Relaxed structures: HfB2

In HfB2, every B atom was replaced by C, Al or Ga. Each began in the structure of HfB2, and the atoms and the lattice relaxed within its symmetry.

HfC2 (P6/mmm), unstable to distortion according to a learned potential, relaxed in PBEsol (our DFT code):
{"group": "P6/mmm", "cell": {"a": 3.181, "c": 3.201}, "sites": [["C", "2d", "1/3", "2/3", 0.5], ["Hf", "1a", 0, 0, 0]]}

HfC2 (P6/mmm), unstable to distortion according to a learned potential, relaxed in PW91 (GPAW):
{"group": "P6/mmm", "cell": {"a": 3.24, "c": 3.219}, "sites": [["C", "2d", "1/3", "2/3", 0.5], ["Hf", "1a", 0, 0, 0]]}

HfAl2 (P6/mmm), unstable to distortion according to a learned potential, relaxed in PW91 (GPAW):
{"group": "P6/mmm", "cell": {"a": 4.453, "c": 3.106}, "sites": [["Al", "2d", "1/3", "2/3", 0.5], ["Hf", "1a", 0, 0, 0]]}

HfAl2 (P6/mmm), unstable to distortion according to a learned potential, relaxed in r2SCAN (our DFT code):
{"group": "P6/mmm", "cell": {"a": 4.424, "c": 3.088}, "sites": [["Al", "2d", "1/3", "2/3", 0.5], ["Hf", "1a", 0, 0, 0]]}

HfGa2 (P6/mmm), unstable to distortion according to a learned potential, relaxed in PBEsol (our DFT code) (doubtful: the k-mesh, or the interpolation on it, may be too coarse):
{"group": "P6/mmm", "cell": {"a": 4.202, "c": 3.289}, "sites": [["Ga", "2d", "1/3", "2/3", 0.5], ["Hf", "1a", 0, 0, 0]]}

HfGa2 (P6/mmm), unstable to distortion according to a learned potential, relaxed in PW91 (GPAW):
{"group": "P6/mmm", "cell": {"a": 4.301, "c": 3.303}, "sites": [["Ga", "2d", "1/3", "2/3", 0.5], ["Hf", "1a", 0, 0, 0]]}

HfC2 (P6/mmm), held on the lattice of HfB2, relaxed in PBEsol (our DFT code):
{"group": "P6/mmm", "cell": {"a": 3.127, "c": 3.448}, "sites": [["C", "2d", "1/3", "2/3", 0.5], ["Hf", "1a", 0, 0, 0]]}

HfC2 (P6/mmm), held on the lattice of HfB2, relaxed in PW91 (GPAW):
{"group": "P6/mmm", "cell": {"a": 3.145, "c": 3.499}, "sites": [["C", "2d", "1/3", "2/3", 0.5], ["Hf", "1a", 0, 0, 0]]}
